Relaxed structures: TiPtGe

In TiPtGe, a fraction x of the Pt atoms was replaced by Co. Every composition used one cell of 9 atoms with 3 of these sites, and the atoms and the lattice relaxed.

TiPtGe (P-6m2), relaxed in HSEsol:
{"group": "P-6m2", "cell": {"a": 4.27, "c": 2.821}, "sites": [["Ge", "1f", "2/3", "1/3", 0.5], ["Pt", "1d", "1/3", "2/3", 0.5], ["Ti", "1a", 0, 0, 0]]}

Ti3CoPt2Ge3 (R32), relaxed in PBEsol:
{"group": "R32", "cell": {"a": 7.287, "c": 8.476}, "sites": [["Co", "3b", 0, 0, 0.5], ["Ge", "9e", 0, 0.3189, 0.5], ["Pt", "6c", 0, 0, 0.1707], ["Ti", "9d", 0, 0.6663, 0]]}

Ti3CoPt2Ge3 (R32), relaxed in r2SCAN+rVV10:
{"group": "R32", "cell": {"a": 7.303, "c": 8.502}, "sites": [["Co", "3b", 0, 0, 0.5], ["Ge", "9e", 0, 0.3193, 0.5], ["Pt", "6c", 0, 0, 0.1715], ["Ti", "9d", 0, 0.6667, 0]]}

Ti3CoPt2Ge3 (R32), relaxed in HSEsol:
{"group": "R32", "cell": {"a": 7.27, "c": 8.352}, "sites": [["Co", "3b", 0, 0, 0.5], ["Ge", "9e", 0, 0.3199, 0.5], ["Pt", "6c", 0, 0, 0.1719], ["Ti", "9d", 0, 0.6667, 0]]}

Ti3CoPt2Ge3 (R32), relaxed in HSE06:
{"group": "R32", "cell": {"a": 7.328, "c": 8.425}, "sites": [["Co", "3a", 0, 0, 0], ["Ge", "9d", 0, 0.3205, 0], ["Pt", "6c", 0, 0, 0.328], ["Ti", "9e", 0, 0.6667, 0.5]]}

Ti3Co2PtGe3 (R32), spin-polarized, relaxed in PBEsol:
{"group": "R32", "cell": {"a": 7.147, "c": 8.435}, "sites": [["Co", "6c", 0, 0, 0.3317], ["Ge", "9d", 0, 0.3462, 0], ["Pt", "3a", 0, 0, 0], ["Ti", "9e", 0, 0.6698, 0.5]]}

Ti3Co2PtGe3 (R32), spin-polarized, relaxed in HSEsol:
{"group": "R32", "cell": {"a": 7.09, "c": 8.631}, "sites": [["Co", "6c", 0, 0, 0.3249], ["Ge", "9d", 0, 0.3428, 0], ["Pt", "3a", 0, 0, 0], ["Ti", "9e", 0, 0.6756, 0.5]]}

TiCoGe (P-6m2), spin-polarized, relaxed in r2SCAN:
{"group": "P-6m2", "cell": {"a": 4.027, "c": 2.907}, "sites": [["Co", "1d", "1/3", "2/3", 0.5], ["Ge", "1f", "2/3", "1/3", 0.5], ["Ti", "1a", 0, 0, 0]]}

TiCoGe (P-6m2), spin-polarized, relaxed in PBEsol:
{"group": "P-6m2", "cell": {"a": 4.032, "c": 2.813}, "sites": [["Co", "1d", "1/3", "2/3", 0.5], ["Ge", "1f", "2/3", "1/3", 0.5], ["Ti", "1a", 0, 0, 0]]}

TiCoGe (P-6m2), spin-polarized, relaxed in r2SCAN+rVV10:
{"group": "P-6m2", "cell": {"a": 4.019, "c": 2.892}, "sites": [["Co", "1d", "1/3", "2/3", 0.5], ["Ge", "1f", "2/3", "1/3", 0.5], ["Ti", "1a", 0, 0, 0]]}

TiCoGe (P-6m2), spin-polarized, relaxed in HSEsol:
{"group": "P-6m2", "cell": {"a": 3.996, "c": 2.885}, "sites": [["Co", "1d", "1/3", "2/3", 0.5], ["Ge", "1f", "2/3", "1/3", 0.5], ["Ti", "1a", 0, 0, 0]]}
